Relaxed structures: InGaN2

The amount of Cd in InGaN2 was varied, by putting it in place of one Ga atom (site 1 of 3) in cells of 36 and 24 atoms. In each cell the atoms and the lattice relaxed.

Cd substituting for Ga (site 1 of 3) in InGaN2 (Cm), 11.1% Cd, spin-polarized, relaxed in PBEsol (VASP):
36
Lattice="-6.2354 -5.0606 0.0372 6.2354 -5.0606 -0.0372 -2.1024 0 7.7534" pbc="T T T"
In 3.356 -6.754 0.317
In 3.356 -3.367 0.317
In -2.88 -5.061 0.375
Ga 0.464 -8.441 0.775
Ga 0.454 -5.061 0.791
Ga 0.464 -1.68 0.775
N 0.359 -6.757 1.852
N -5.875 -5.061 1.895
N 0.359 -3.364 1.852
N -2.566 -8.427 2.447
N -2.566 -1.694 2.447
N -2.587 -5.061 2.492
In -1.44 -6.754 3.024
In 4.77 -5.061 3.006
In -1.44 -3.368 3.024
In 1.832 -6.765 3.465
In -4.444 -5.061 3.541
In 1.832 -3.356 3.465
N 1.891 -5.061 4.722
N -4.595 -6.754 4.873
N -4.595 -3.367 4.873
N -1.277 -6.945 5.134
N -1.277 -3.177 5.134
N -7.349 -5.061 5.211
Cd -0.171 -5.061 5.57
Ga -0.176 -8.461 5.653
Ga -0.176 -1.66 5.653
Ga 3.329 -5.061 6.014
Ga -2.988 -6.785 6.062
Ga -2.988 -3.336 6.062
N -3.04 -5.061 7.127
N -3.046 -8.453 7.152
N -3.046 -1.669 7.152
N -6.177 -6.742 7.605
N -6.177 -3.379 7.605
N 0.073 -5.061 7.738

Cd substituting for Ga (site 1 of 3) in InGaN2 (Cm), 16.7% Cd, spin-polarized, relaxed in PBEsol (VASP):
24
Lattice="-6.2694 1.6802 0.0353 0.0102 6.7579 0.0084 2.1045 -3.3855 -7.7738" pbc="T T T"
N -1.958 3.368 -7.722
In -0.802 -1.686 -7.378
In -0.764 1.667 -7.435
Ga -3.703 -0.004 -6.958
Ga -3.695 3.358 -6.935
N -3.817 1.668 -5.863
N -3.786 5.064 -5.871
N -0.462 -1.694 -5.277
N -0.482 1.684 -5.337
In 0.664 3.355 -4.753
In 0.639 0.009 -4.718
In -2.323 1.702 -4.268
In -2.316 5.048 -4.249
N -2.276 -0.002 -2.997
N -2.512 3.373 -2.889
N -5.385 1.835 -2.577
N -5.45 4.89 -2.599
Ga -4.335 3.376 -2.07
Cd -4.3 6.724 -2.117
Ga -0.837 0.028 -1.702
Ga -0.894 3.344 -1.698
N -0.972 1.689 -0.579
N -0.916 5.062 -0.628
N -4.105 3.382 -0.151
